Magnetic moments of Mn6Ni16P7 (Fm-3m)

The starting structure is Materials Project mp-22372.

VASP relaxed the atoms and the lattice in PBE, with PBE PAW potentials (P, Mn_pv, Ni_pv), a 520 eV cutoff, Gaussian smearing of 0.1 eV and 4×4×4 k-points along the computed cell's own vectors. The spins are collinear and spin–orbit coupling is left out, so no moment has an orbital part. An atom's moment is the part within a sphere round it, so the atoms' moments needn't add up to the cell's. In a test, such moments on V to Ni lay typically 0.2 to 0.4 μB from measured ordered moments. In a test, a search of spin orders like the one below ended with antiparallel spins for three in four known antiferromagnets, and with parallel ones for seven in eight ferromagnets.

Computing times, on virtual CPUs of a shared server
Method | k-points | Work | Runs | Total CPU time
PBE (VASP) | 4×4×4 | 1 cell of 29 atoms, relaxed | 4 | 3.6 h
A total includes any relaxation, mostly from another method's geometry, and further runs for band edges, spin states, other properties or references, whose cells and meshes can differ.

The PBE formation energy is against the pure elements, each relaxed by the same method, and has no fitted corrections. In a test on known compounds, such values lay typically 0.05 eV per atom from measured enthalpies, and over 0.18 in one case of ten. It doesn't show whether the crystal is stable against other compounds.

The crystal is cubic (Fm-3m). Its 29-atom cell in POSCAR format:
Mn6Ni16P7
1.0
0 5.4815 5.4815
5.4815 0 5.4815
5.4815 5.4815 0
P Mn Ni
7 6 16
Direct
0.5 0.5 0.5
0 0.5 0
0.5 0 0
0 0.5 0.5
0.5 0 0.5
0 0 0.5
0.5 0.5 0
0.8089 0.1911 0.8089
0.1911 0.1911 0.8089
0.8089 0.8089 0.1911
0.8089 0.1911 0.1911
0.1911 0.8089 0.8089
0.1911 0.8089 0.1911
0.5076 0.1641 0.1641
0.8359 0.8359 0.8359
0.1497 0.6168 0.6168
0.6168 0.1497 0.6168
0.6168 0.6168 0.1497
0.3832 0.8503 0.3832
0.3832 0.3832 0.8503
0.8503 0.3832 0.3832
0.6168 0.6168 0.6168
0.1641 0.1641 0.5076
0.1641 0.5076 0.1641
0.8359 0.8359 0.4924
0.8359 0.4924 0.8359
0.4924 0.8359 0.8359
0.1641 0.1641 0.1641
0.3832 0.3832 0.3832

Spin moments in μB, in the same order of atoms:
PBE: 0.02 −0.02 −0.02 −0.02 −0.02 −0.02 −0.02 3.54 3.54 3.54 3.54 3.54 3.54 0.22 0.22 0.13 0.13 0.13 0.13 0.13 0.13 0.13 0.22 0.22 0.22 0.22 0.22 0.22 0.13

Property | Method and value
Net spin moment of the 29-atom cell | PBE gives 24.16 μB
Formation energy | PBE gives −0.425 eV/atom
Volume | PBE gives 11.36 Å³ per atom

In PBE the state given has parallel spins, and no gap or one of under 0.1 eV. Its spins started with sizes of 4 μB on Mn and 1.5 μB on Ni. The crystal was first relaxed from a start with parallel spins, and two other patterns of signs were then tried at that geometry. The first state is the one given. The nearest other had antiparallel spins that don't cancel, with a net moment of 16.11 μB for this cell, and lay 24 meV per atom of Mn above it. An order that wasn't tried may lie lower. The relaxation kept the symmetry of the atoms and their starting spins. Any distortions of under 0.02 Å were then averaged out.

The measured lattice constant a is 11.031 Å (Chaudouet et al., 1983), while PBE gives 10.963 Å.